Relaxed structures: Sc6Ag5Sn

Films of Sc6Ag5Sn with (001) faces were cut to different thicknesses. Each has the bulk's composition, and bare surfaces. Indices refer to the conventional cell of the ordered crystal (Immm). On the cubic axes of the simpler crystal in which Ag and Sn aren't told apart, (001) is of the type {110}. The in-plane lattice was held at the bulk's, and all atoms relaxed.

Sc6Ag5Sn (Immm), relaxed in PBEsol:
{"group": "Immm", "cell": {"a": 4.807, "b": 6.837, "c": 14.445}, "sites": [["Ag", "2b", 0, 0.5, 0.5], ["Ag", "4i", 0, 0, 0.1656], ["Ag", "4j", 0, 0.5, 0.1659], ["Sc", "4g", 0, 0.2415, 0], ["Sc", "8l", 0, 0.2547, 0.3303], ["Sn", "2c", 0, 0, 0.5]]}

Sc6Ag5Sn (Immm), relaxed in r2SCAN+D3(BJ):
{"group": "Immm", "cell": {"a": 4.826, "b": 6.844, "c": 14.505}, "sites": [["Ag", "2b", 0, 0.5, 0.5], ["Ag", "4i", 0, 0, 0.1655], ["Ag", "4j", 0, 0.5, 0.167], ["Sc", "4g", 0, 0.2417, 0], ["Sc", "8l", 0, 0.2545, 0.3302], ["Sn", "2c", 0, 0, 0.5]]}

The (001) surface of Sc6Ag5Sn (Immm), 7.2 Å film, relaxed in r2SCAN:
12
Lattice="6.8859 0 0 0 4.8616 0 0 0 17.9036" pbc="T T F"
Sc 1.753 0 6.484
Sc 5.133 0 6.484
Ag 0 2.431 6.655
Ag 3.443 2.431 6.683
Sn 0 0 8.952
Ag 3.443 0 8.952
Sc 1.773 2.431 8.952
Sc 5.113 2.431 8.952
Ag 0 2.431 11.249
Ag 3.443 2.431 11.221
Sc 1.753 0 11.419
Sc 5.133 0 11.419

The (001) surface of Sc6Ag5Sn (Immm), 7.2 Å film, relaxed in PBEsol:
12
Lattice="6.8368 0 0 0 4.8073 0 0 0 17.9036" pbc="T T F"
Sc 1.739 0 6.507
Sc 5.098 0 6.507
Ag 0 2.404 6.695
Ag 3.418 2.404 6.705
Sn 0 0 8.952
Ag 3.418 0 8.952
Sc 1.763 2.404 8.952
Sc 5.074 2.404 8.952
Ag 0 2.404 11.208
Ag 3.418 2.404 11.198
Sc 1.739 0 11.397
Sc 5.098 0 11.397

The (001) surface of Sc6Ag5Sn (Immm), 7.2 Å film, relaxed in r2SCAN+D3(BJ):
12
Lattice="6.8436 0 0 0 4.8258 0 0 0 17.9036" pbc="T T F"
Sc 1.741 0 6.476
Sc 5.103 0 6.476
Ag 0 2.413 6.659
Ag 3.422 2.413 6.684
Sn 0 0 8.952
Ag 3.422 0 8.952
Sc 1.762 2.413 8.952
Sc 5.082 2.413 8.952
Ag 0 2.413 11.245
Ag 3.422 2.413 11.219
Sc 1.741 0 11.428
Sc 5.103 0 11.428

The (001) surface of Sc6Ag5Sn (Immm), 14.4 Å film, relaxed in r2SCAN:
24
Lattice="6.8859 0 0 0 4.8616 0 0 0 25.1261" pbc="T T F"
Sc 1.763 0 6.432
Sc 5.123 0 6.432
Ag 0 2.431 6.648
Ag 3.443 2.431 6.656
Ag 3.443 0 8.813
Sn 0 0 8.881
Sc 1.775 2.431 8.929
Sc 5.111 2.431 8.929
Sc 1.75 0 11.37
Sc 5.136 0 11.37
Ag 0 2.431 11.402
Ag 3.443 2.431 11.389
Ag 0 0 13.737
Ag 3.443 0 13.724
Sc 1.693 2.431 13.756
Sc 5.193 2.431 13.756
Sc 1.668 0 16.197
Sc 5.218 0 16.197
Sn 3.443 2.431 16.245
Ag 0 2.431 16.313
Ag 0 0 18.47
Ag 3.443 0 18.478
Sc 1.68 2.431 18.694
Sc 5.206 2.431 18.694

The (001) surface of Sc6Ag5Sn (Immm), 14.4 Å film, relaxed in PBEsol:
24
Lattice="6.8368 0 0 0 4.8073 0 0 0 25.1261" pbc="T T F"
Sc 1.746 0 6.483
Sc 5.091 0 6.483
Ag 0 2.404 6.737
Ag 3.418 2.404 6.727
Ag 3.418 0 8.821
Sn 0 0 8.909
Sc 1.767 2.404 8.982
Sc 5.07 2.404 8.982
Sc 1.74 0 11.372
Sc 5.097 0 11.372
Ag 0 2.404 11.414
Ag 3.418 2.404 11.429
Ag 0 0 13.697
Ag 3.418 0 13.712
Sc 1.679 2.404 13.754
Sc 5.158 2.404 13.754
Sc 1.652 0 16.144
Sc 5.185 0 16.144
Sn 3.418 2.404 16.217
Ag 0 2.404 16.305
Ag 0 0 18.399
Ag 3.418 0 18.389
Sc 1.672 2.404 18.643
Sc 5.165 2.404 18.643

The (001) surface of Sc6Ag5Sn (Immm), 14.4 Å film, relaxed in r2SCAN+D3(BJ):
24
Lattice="6.8436 0 0 0 4.8258 0 0 0 25.1261" pbc="T T F"
Sc 1.751 0 6.441
Sc 5.093 0 6.441
Ag 0 2.413 6.681
Ag 3.422 2.413 6.687
Ag 3.422 0 8.828
Sn 0 0 8.891
Sc 1.766 2.413 8.958
Sc 5.078 2.413 8.958
Sc 1.739 0 11.372
Sc 5.104 0 11.372
Ag 0 2.413 11.412
Ag 3.422 2.413 11.408
Ag 0 0 13.718
Ag 3.422 0 13.714
Sc 1.683 2.413 13.754
Sc 5.161 2.413 13.754
Sc 1.656 0 16.168
Sc 5.187 0 16.168
Sn 3.422 2.413 16.235
Ag 0 2.413 16.298
Ag 0 0 18.44
Ag 3.422 0 18.445
Sc 1.671 2.413 18.685
Sc 5.173 2.413 18.685

The (001) surface of Sc6Ag5Sn (Immm), 21.7 Å film, relaxed in r2SCAN:
36
Lattice="6.8859 0 0 0 4.8616 0 0 0 32.3485" pbc="T T F"
Sc 1.762 0 6.399
Sc 5.124 0 6.399
Ag 0 2.431 6.594
Ag 3.443 2.431 6.609
Sn 0 0 8.85
Ag 3.443 0 8.815
Sc 1.771 2.431 8.876
Sc 5.115 2.431 8.876
Sc 1.746 0 11.341
Sc 5.14 0 11.341
Ag 0 2.431 11.331
Ag 3.443 2.431 11.309
Ag 0 0 13.742
Ag 3.443 0 13.71
Sc 1.688 2.431 13.696
Sc 5.198 2.431 13.696
Sc 1.665 0 16.174
Sc 5.221 0 16.174
Ag 0 2.431 16.174
Sn 3.443 2.431 16.174
Ag 0 0 18.606
Ag 3.443 0 18.639
Sc 1.688 2.431 18.653
Sc 5.198 2.431 18.653
Sc 1.746 0 21.007
Sc 5.14 0 21.007
Ag 0 2.431 21.017
Ag 3.443 2.431 21.04
Sn 0 0 23.499
Ag 3.443 0 23.534
Sc 1.771 2.431 23.473
Sc 5.115 2.431 23.473
Ag 3.443 2.431 25.74
Ag 0 2.431 25.755
Sc 1.762 0 25.95
Sc 5.124 0 25.95

The (001) surface of Sc6Ag5Sn (Immm), 21.7 Å film, relaxed in PBEsol:
36
Lattice="6.8368 0 0 0 4.8073 0 0 0 32.3485" pbc="T T F"
Sc 1.748 0 6.5
Sc 5.089 0 6.5
Ag 0 2.404 6.728
Ag 3.418 2.404 6.724
Sn 0 0 8.928
Ag 3.418 0 8.878
Sc 1.762 2.404 8.97
Sc 5.074 2.404 8.97
Sc 1.735 0 11.394
Sc 5.102 0 11.394
Ag 0 2.404 11.375
Ag 3.418 2.404 11.378
Sc 1.675 2.404 13.728
Sc 5.162 2.404 13.728
Ag 0 0 13.763
Ag 3.418 0 13.765
Sc 1.651 0 16.174
Sc 5.185 0 16.174
Ag 0 2.404 16.174
Sn 3.418 2.404 16.174
Ag 0 0 18.586
Ag 3.418 0 18.584
Sc 1.675 2.404 18.62
Sc 5.162 2.404 18.62
Sc 1.735 0 20.954
Sc 5.102 0 20.954
Ag 0 2.404 20.973
Ag 3.418 2.404 20.97
Sn 0 0 23.421
Sc 1.762 2.404 23.378
Sc 5.074 2.404 23.378
Ag 3.418 0 23.47
Ag 0 2.404 25.62
Ag 3.418 2.404 25.625
Sc 1.748 0 25.849
Sc 5.089 0 25.849

The (001) surface of Sc6Ag5Sn (Immm), 21.7 Å film, relaxed in r2SCAN+D3(BJ):
36
Lattice="6.8436 0 0 0 4.8258 0 0 0 32.3485" pbc="T T F"
Sc 1.75 0 6.439
Sc 5.093 0 6.439
Ag 0 2.413 6.654
Ag 3.422 2.413 6.665
Sn 0 0 8.892
Ag 3.422 0 8.864
Sc 1.762 2.413 8.93
Sc 5.082 2.413 8.93
Ag 3.422 2.413 11.347
Sc 1.735 0 11.374
Sc 5.108 0 11.374
Ag 0 2.413 11.363
Ag 3.422 0 13.737
Sc 1.678 2.413 13.714
Sc 5.166 2.413 13.714
Ag 0 0 13.757
Sc 1.654 0 16.174
Sc 5.189 0 16.174
Ag 0 2.413 16.174
Sn 3.422 2.413 16.174
Ag 0 0 18.592
Ag 3.422 0 18.612
Sc 1.678 2.413 18.634
Sc 5.166 2.413 18.634
Sc 1.735 0 20.974
Sc 5.108 0 20.974
Ag 0 2.413 20.986
Ag 3.422 2.413 21.001
Sc 1.762 2.413 23.418
Sc 5.082 2.413 23.418
Sn 0 0 23.457
Ag 3.422 0 23.485
Ag 0 2.413 25.695
Ag 3.422 2.413 25.683
Sc 1.75 0 25.91
Sc 5.093 0 25.91
